Relaxed structures: NbCo2Ga

Films of NbCo2Ga with (110) faces were cut to different thicknesses. Each has the bulk's composition, and bare surfaces. The in-plane lattice was held at the bulk's, and all atoms relaxed.

The (110) surface of NbCo2Ga (Fm-3m), 4.2 Å film, spin-polarized, relaxed in PBEsol:
8
Lattice="4.1601 0 0 0 5.8833 0 0 0 15.0801" pbc="T T F"
Ga 2.08 0 6.388
Nb 2.08 2.942 6.536
Co 0 1.347 6.656
Co 0 4.536 6.656
Co 2.08 1.595 8.424
Co 2.08 4.289 8.424
Nb 0 0 8.544
Ga 0 2.942 8.692

The (110) surface of NbCo2Ga (Fm-3m), 4.2 Å film, spin-polarized, relaxed in r2SCAN (doubtful):
8
Lattice="4.1886 0 0 0 5.9236 0 0 0 15.0801" pbc="T T F"
Ga 2.094 0 6.459
Nb 2.094 2.962 6.513
Co 0 1.408 6.639
Co 0 4.515 6.639
Co 2.094 1.554 8.441
Co 2.094 4.37 8.441
Nb 0 0 8.567
Ga 0 2.962 8.621

The (110) surface of NbCo2Ga (Fm-3m), 6.2 Å film, spin-polarized, relaxed in PBEsol:
12
Lattice="4.1601 0 0 0 5.8833 0 0 0 17.1601" pbc="T T F"
Ga 2.08 0 6.427
Nb 2.08 2.942 6.496
Co 0 1.444 6.659
Co 0 4.439 6.659
Nb 0 0 8.58
Co 2.08 1.585 8.58
Ga 0 2.942 8.58
Co 2.08 4.298 8.58
Co 0 1.444 10.501
Co 0 4.439 10.501
Ga 2.08 0 10.733
Nb 2.08 2.942 10.664

The (110) surface of NbCo2Ga (Fm-3m), 6.2 Å film, spin-polarized, relaxed in r2SCAN (doubtful):
12
Lattice="4.1886 0 0 0 5.9236 0 0 0 17.1601" pbc="T T F"
Ga 2.094 0 6.437
Nb 2.094 2.962 6.486
Co 0 1.454 6.615
Co 0 4.47 6.615
Nb 0 0 8.58
Co 2.094 1.555 8.58
Ga 0 2.962 8.58
Co 2.094 4.368 8.58
Co 0 1.454 10.545
Co 0 4.47 10.545
Ga 2.094 0 10.723
Nb 2.094 2.962 10.674

The (110) surface of NbCo2Ga (Fm-3m), 8.3 Å film, spin-polarized, relaxed in PBEsol:
16
Lattice="4.1601 0 0 0 5.8833 0 0 0 19.2402" pbc="T T F"
Ga 2.08 0 6.402
Nb 2.08 2.942 6.507
Co 0 1.454 6.681
Co 0 4.429 6.681
Co 2.08 1.521 8.547
Co 2.08 4.363 8.547
Nb 0 0 8.56
Ga 0 2.942 8.626
Ga 2.08 0 10.614
Co 0 1.421 10.693
Nb 2.08 2.942 10.68
Co 0 4.462 10.693
Co 2.08 1.487 12.56
Co 2.08 4.396 12.56
Nb 0 0 12.734
Ga 0 2.942 12.838

The (110) surface of NbCo2Ga (Fm-3m), 8.3 Å film, spin-polarized, relaxed in r2SCAN (doubtful):
16
Lattice="4.1886 0 0 0 5.9236 0 0 0 19.2402" pbc="T T F"
Ga 2.094 0 6.411
Nb 2.094 2.962 6.473
Co 0 1.447 6.611
Co 0 4.476 6.611
Co 2.094 1.511 8.516
Co 2.094 4.412 8.516
Nb 0 0 8.575
Ga 0 2.962 8.602
Ga 2.094 0 10.638
Co 0 1.451 10.724
Nb 2.094 2.962 10.665
Co 0 4.473 10.724
Co 2.094 1.514 12.63
Co 2.094 4.409 12.63
Nb 0 0 12.767
Ga 0 2.962 12.83
